Relaxed structures: NiAg8In5

Biaxial strain was applied to NiAg8In5 in the (001) plane. Positive strain is tensile. Indices refer to the conventional cell of the ordered crystal (Amm2). The atoms and the rest of the lattice relaxed, so that the only stress is the imposed one.

NiAg8In5 (Amm2), -0.5% biaxial strain in the (001) plane, relaxed in r2SCAN:
{"group": "Amm2", "cell": {"a": 4.58, "b": 3.094, "c": 36.551}, "sites": [["Ag", "2a", 0, 0, 0.2431], ["Ag", "2a", 0, 0, 0.6713], ["Ag", "2a", 0, 0, 0.814], ["Ag", "2a", 0, 0, 0.9455], ["Ag", "2b", 0.5, 0, 0.047], ["Ag", "2b", 0.5, 0, 0.4733], ["Ag", "2b", 0.5, 0, 0.6199], ["Ag", "2b", 0.5, 0, 0.7632], ["In", "2a", 0, 0, 0.0983], ["In", "2a", 0, 0, 0.5176], ["In", "2b", 0.5, 0, 0.1933], ["In", "2b", 0.5, 0, 0.3315], ["In", "2b", 0.5, 0, 0.9021], ["Ni", "2a", 0, 0, 0.3799]]}

NiAg8In5 (Amm2), -0.5% biaxial strain in the (001) plane, relaxed in PBEsol:
{"group": "Amm2", "cell": {"a": 4.544, "b": 3.067, "c": 36.034}, "sites": [["Ag", "2a", 0, 0, 0.2429], ["Ag", "2a", 0, 0, 0.6714], ["Ag", "2a", 0, 0, 0.8135], ["Ag", "2a", 0, 0, 0.9459], ["Ag", "2b", 0.5, 0, 0.0472], ["Ag", "2b", 0.5, 0, 0.4736], ["Ag", "2b", 0.5, 0, 0.6198], ["Ag", "2b", 0.5, 0, 0.7628], ["In", "2a", 0, 0, 0.0988], ["In", "2a", 0, 0, 0.5178], ["In", "2b", 0.5, 0, 0.193], ["In", "2b", 0.5, 0, 0.3312], ["In", "2b", 0.5, 0, 0.9024], ["Ni", "2a", 0, 0, 0.3797]]}

NiAg8In5 (Amm2), -1% biaxial strain in the (001) plane, relaxed in r2SCAN:
{"group": "Amm2", "cell": {"a": 4.557, "b": 3.079, "c": 36.758}, "sites": [["Ag", "2a", 0, 0, 0.2429], ["Ag", "2a", 0, 0, 0.6711], ["Ag", "2a", 0, 0, 0.8137], ["Ag", "2a", 0, 0, 0.9455], ["Ag", "2b", 0.5, 0, 0.0471], ["Ag", "2b", 0.5, 0, 0.4733], ["Ag", "2b", 0.5, 0, 0.62], ["Ag", "2b", 0.5, 0, 0.7634], ["In", "2a", 0, 0, 0.0981], ["In", "2a", 0, 0, 0.5176], ["In", "2b", 0.5, 0, 0.1935], ["In", "2b", 0.5, 0, 0.3318], ["In", "2b", 0.5, 0, 0.9021], ["Ni", "2a", 0, 0, 0.3798]]}

NiAg8In5 (Amm2), -1% biaxial strain in the (001) plane, relaxed in PBEsol:
{"group": "Amm2", "cell": {"a": 4.521, "b": 3.052, "c": 36.244}, "sites": [["Ag", "2a", 0, 0, 0.2427], ["Ag", "2a", 0, 0, 0.6712], ["Ag", "2a", 0, 0, 0.8133], ["Ag", "2a", 0, 0, 0.9459], ["Ag", "2b", 0.5, 0, 0.0473], ["Ag", "2b", 0.5, 0, 0.4736], ["Ag", "2b", 0.5, 0, 0.6199], ["Ag", "2b", 0.5, 0, 0.763], ["In", "2a", 0, 0, 0.0986], ["In", "2a", 0, 0, 0.5178], ["In", "2b", 0.5, 0, 0.1932], ["In", "2b", 0.5, 0, 0.3314], ["In", "2b", 0.5, 0, 0.9024], ["Ni", "2a", 0, 0, 0.3796]]}

NiAg8In5 (Amm2), -1.5% biaxial strain in the (001) plane, relaxed in r2SCAN:
{"group": "Amm2", "cell": {"a": 4.534, "b": 3.063, "c": 36.977}, "sites": [["Ag", "2a", 0, 0, 0.0544], ["Ag", "2a", 0, 0, 0.1866], ["Ag", "2a", 0, 0, 0.3291], ["Ag", "2a", 0, 0, 0.7573], ["Ag", "2b", 0.5, 0, 0.2364], ["Ag", "2b", 0.5, 0, 0.3799], ["Ag", "2b", 0.5, 0, 0.5267], ["Ag", "2b", 0.5, 0, 0.9527], ["In", "2a", 0, 0, 0.4824], ["In", "2a", 0, 0, 0.9021], ["In", "2b", 0.5, 0, 0.0978], ["In", "2b", 0.5, 0, 0.6679], ["In", "2b", 0.5, 0, 0.8064], ["Ni", "2a", 0, 0, 0.6202]]}

NiAg8In5 (Amm2), -1.5% biaxial strain in the (001) plane, relaxed in PBEsol:
{"group": "Amm2", "cell": {"a": 4.498, "b": 3.036, "c": 36.46}, "sites": [["Ag", "2a", 0, 0, 0.2425], ["Ag", "2a", 0, 0, 0.671], ["Ag", "2a", 0, 0, 0.813], ["Ag", "2a", 0, 0, 0.9459], ["Ag", "2b", 0.5, 0, 0.0475], ["Ag", "2b", 0.5, 0, 0.4736], ["Ag", "2b", 0.5, 0, 0.6201], ["Ag", "2b", 0.5, 0, 0.7632], ["In", "2a", 0, 0, 0.0984], ["In", "2a", 0, 0, 0.5178], ["In", "2b", 0.5, 0, 0.1934], ["In", "2b", 0.5, 0, 0.3317], ["In", "2b", 0.5, 0, 0.9025], ["Ni", "2a", 0, 0, 0.3795]]}

NiAg8In5 (Amm2), -1.5% biaxial strain in the (001) plane, other dimensions held, relaxed in r2SCAN:
{"group": "Amm2", "cell": {"a": 4.534, "b": 3.063, "c": 36.34}, "sites": [["Ag", "2a", 0, 0, 0.0542], ["Ag", "2a", 0, 0, 0.1862], ["Ag", "2a", 0, 0, 0.329], ["Ag", "2a", 0, 0, 0.7572], ["Ag", "2b", 0.5, 0, 0.2368], ["Ag", "2b", 0.5, 0, 0.3801], ["Ag", "2b", 0.5, 0, 0.5266], ["Ag", "2b", 0.5, 0, 0.953], ["In", "2a", 0, 0, 0.4822], ["In", "2a", 0, 0, 0.9019], ["In", "2b", 0.5, 0, 0.0978], ["In", "2b", 0.5, 0, 0.6683], ["In", "2b", 0.5, 0, 0.8068], ["Ni", "2a", 0, 0, 0.62]]}

NiAg8In5 (Amm2), -1.5% biaxial strain in the (001) plane, other dimensions held, relaxed in PBEsol:
{"group": "Amm2", "cell": {"a": 4.498, "b": 3.036, "c": 35.819}, "sites": [["Ag", "2a", 0, 0, 0.2427], ["Ag", "2a", 0, 0, 0.6711], ["Ag", "2a", 0, 0, 0.8134], ["Ag", "2a", 0, 0, 0.9462], ["Ag", "2b", 0.5, 0, 0.0472], ["Ag", "2b", 0.5, 0, 0.4736], ["Ag", "2b", 0.5, 0, 0.6198], ["Ag", "2b", 0.5, 0, 0.7629], ["In", "2a", 0, 0, 0.0985], ["In", "2a", 0, 0, 0.518], ["In", "2b", 0.5, 0, 0.193], ["In", "2b", 0.5, 0, 0.3314], ["In", "2b", 0.5, 0, 0.9025], ["Ni", "2a", 0, 0, 0.3798]]}
